In3AlGa2P6 (P31m)

This crystal was derived from InGaN2 (P3m1; itself made from GaN by substitution) by replacing 33.3% of the Ga by Al in an ordered pattern, then replacing N by P.

Method
Structure relaxed by PBE in the program VASP. Also run on that structure: the hybrid HSE06@PBE (GPAW). Relaxed separately: the machine-learned potential PET-OMat-S.

Computing times, on virtual CPUs of a shared server
Method | k-points | One run
PBE (VASP) | 4×4×4 | not given
SCAN (VASP) | 4×4×4 | not given
HSE06@PBE (GPAW) | 2×3×3 | 3 min on 4 CPUs
PET-OMat-S | n/a | under 1 s on 1 CPU
One run is the wall time to compute the 12-atom cell from scratch, at fixed geometry with those k-points, plus any analysis of its bands, orbitals and charges, which differs between methods.

The formation energy's elemental references include orthorhombic P.

Structure
{"space_group": "P31m (No. 157)", "abc_angstrom": [6.998, 6.998, 6.669], "angles": [90, 90, 120], "sites": [["P", "1a", 0, 0, 0.1435], ["P", "2b", 0.3333, 0.6667, 0.1413], ["P", "3c", 0, 0.3324, 0.6108], ["Al", "1a", 0, 0, 0.4999], ["Ga", "2b", 0.3333, 0.6667, 0.4994], ["In", "3c", 0, 0.333, 0.9976]]}

Al has 4 P at 2.38 to 2.44 Å; In has 4 P at 2.52 to 2.58 Å; Ga has 4 P at 2.39 to 2.45 Å.

Properties
Band gap (eV): PBE gives 0.85, HSE06@PBE gives 1.55
Formation energy (eV/atom): PBE gives −0.321, PET-OMat-S gives −0.326
Volume per atom (Å³): PBE gives 23.57, PET-OMat-S gives 23.60
Bulk modulus (GPa): PET-OMat-S gives 67
Harmonic-mean electron mass (m_e): PBE gives 0.108
Harmonic-mean hole mass (m_e): PBE gives 0.22

In PBE the gap is direct; the valence edge is mainly P p; the conduction edge is mainly P s and Ga s.

Stability
At 0 K, PBE finds no imaginary vibration at the zone centre.